Relaxed structures: LaCuOTe

In LaCuOTe, every La atom was replaced by Sc, Y or Bi. Each began in the structure of LaCuOTe, and the atoms and the lattice relaxed within its symmetry.

LaCuOTe (P4/nmm), relaxed in LDA (GPAW):
{"group": "P4/nmm", "origin": 2, "cell": {"a": 4.1, "c": 9.034}, "sites": [["Cu", "2a", 0.25, 0.75, 0], ["La", "2c", 0.25, 0.25, 0.6305], ["O", "2b", 0.25, 0.75, 0.5], ["Te", "2c", 0.25, 0.25, 0.1748]]}

ScCuOTe (P4/nmm), relaxed in PBEsol (VASP):
{"group": "P4/nmm", "origin": 2, "cell": {"a": 3.764, "c": 9.24}, "sites": [["Cu", "2a", 0.25, 0.75, 0], ["O", "2b", 0.25, 0.75, 0.5], ["Sc", "2c", 0.25, 0.25, 0.6035], ["Te", "2c", 0.25, 0.25, 0.1994]]}

ScCuOTe (P4/nmm), relaxed in LDA (GPAW):
{"group": "P4/nmm", "origin": 2, "cell": {"a": 3.715, "c": 9.115}, "sites": [["Cu", "2a", 0.25, 0.75, 0], ["O", "2b", 0.25, 0.75, 0.5], ["Sc", "2c", 0.25, 0.25, 0.6036], ["Te", "2c", 0.25, 0.25, 0.1998]]}

YCuOTe (P4/nmm), relaxed in r2SCAN (VASP):
{"group": "P4/nmm", "origin": 2, "cell": {"a": 3.983, "c": 9.391}, "sites": [["Cu", "2a", 0.25, 0.75, 0], ["O", "2b", 0.25, 0.75, 0.5], ["Te", "2c", 0.25, 0.25, 0.186], ["Y", "2c", 0.25, 0.25, 0.6139]]}

BiCuOTe (P4/nmm), relaxed in LDA (GPAW):
{"group": "P4/nmm", "origin": 2, "cell": {"a": 3.952, "c": 9.428}, "sites": [["Bi", "2c", 0.25, 0.25, 0.6288], ["Cu", "2a", 0.25, 0.75, 0], ["O", "2b", 0.25, 0.75, 0.5], ["Te", "2c", 0.25, 0.25, 0.178]]}

YCuOTe (P4/nmm), held on the lattice of LaCuOTe, relaxed in r2SCAN (VASP):
{"group": "P4/nmm", "origin": 2, "cell": {"a": 4.176, "c": 9.377}, "sites": [["Cu", "2a", 0.25, 0.75, 0], ["O", "2b", 0.25, 0.75, 0.5], ["Te", "2c", 0.25, 0.25, 0.1818], ["Y", "2c", 0.25, 0.25, 0.6059]]}

YCuOTe (P4/nmm), held on the lattice of LaCuOTe, relaxed in PBEsol (VASP):
{"group": "P4/nmm", "origin": 2, "cell": {"a": 4.134, "c": 9.18}, "sites": [["Cu", "2a", 0.25, 0.75, 0], ["O", "2b", 0.25, 0.75, 0.5], ["Te", "2c", 0.25, 0.25, 0.1832], ["Y", "2c", 0.25, 0.25, 0.6079]]}

YCuOTe (P4/nmm), held on the lattice of LaCuOTe, relaxed in LDA (GPAW):
{"group": "P4/nmm", "origin": 2, "cell": {"a": 4.1, "c": 9.035}, "sites": [["Cu", "2a", 0.25, 0.75, 0], ["O", "2b", 0.25, 0.75, 0.5], ["Te", "2c", 0.25, 0.25, 0.1827], ["Y", "2c", 0.25, 0.25, 0.6079]]}
